Relaxed structures: Mg7ZnO8

A uniaxial stress strained Mg7ZnO8 along [100]. Positive strain is tensile. Indices refer to the conventional cell of the ordered crystal (Cmmm). On the cubic axes of the simpler crystal in which Mg and Zn aren't told apart, [100] is of the type <110>. The atoms and the rest of the lattice relaxed, so that the only stress is the imposed one.

Mg7ZnO8 (Cmmm), -0.75% uniaxial strain along [100], relaxed in LDA (VASP):
{"group": "Cmmm", "cell": {"a": 5.854, "b": 11.804, "c": 4.178}, "sites": [["Mg", "2c", 0, 0.5, 0.5], ["Mg", "4j", 0, 0.2482, 0.5], ["Mg", "8p", 0.2497, 0.375, 0], ["O", "2a", 0, 0, 0], ["O", "2b", 0, 0.5, 0], ["O", "4i", 0, 0.2491, 0], ["O", "8q", 0.2464, 0.3735, 0.5], ["Zn", "2d", 0, 0, 0.5]]}

Mg7ZnO8 (Cmmm), -1.5% uniaxial strain along [100], relaxed in LDA (VASP):
{"group": "Cmmm", "cell": {"a": 5.81, "b": 11.816, "c": 4.187}, "sites": [["Mg", "2c", 0, 0.5, 0.5], ["Mg", "4j", 0, 0.2483, 0.5], ["Mg", "8p", 0.2498, 0.375, 0], ["O", "2a", 0, 0, 0], ["O", "2b", 0, 0.5, 0], ["O", "4i", 0, 0.2492, 0], ["O", "8q", 0.2464, 0.3735, 0.5], ["Zn", "2d", 0, 0, 0.5]]}

Mg7ZnO8 (Cmmm), -2.25% uniaxial strain along [100], relaxed in LDA (VASP):
{"group": "Cmmm", "cell": {"a": 5.765, "b": 11.829, "c": 4.196}, "sites": [["Mg", "2c", 0, 0.5, 0.5], ["Mg", "4j", 0, 0.2484, 0.5], ["Mg", "8p", 0.2498, 0.375, 0], ["O", "2a", 0, 0, 0], ["O", "2b", 0, 0.5, 0], ["O", "4i", 0, 0.2492, 0], ["O", "8q", 0.2465, 0.3735, 0.5], ["Zn", "2d", 0, 0, 0.5]]}

Mg7ZnO8 (Cmmm), -2.25% uniaxial strain along [100], other dimensions held, relaxed in LDA (VASP):
{"group": "Cmmm", "cell": {"a": 5.765, "b": 11.794, "c": 4.169}, "sites": [["Mg", "2c", 0, 0.5, 0.5], ["Mg", "4j", 0, 0.2483, 0.5], ["Mg", "8p", 0.2497, 0.375, 0], ["O", "2a", 0, 0, 0], ["O", "2b", 0, 0.5, 0], ["O", "4i", 0, 0.2492, 0], ["O", "8q", 0.2464, 0.3735, 0.5], ["Zn", "2d", 0, 0, 0.5]]}
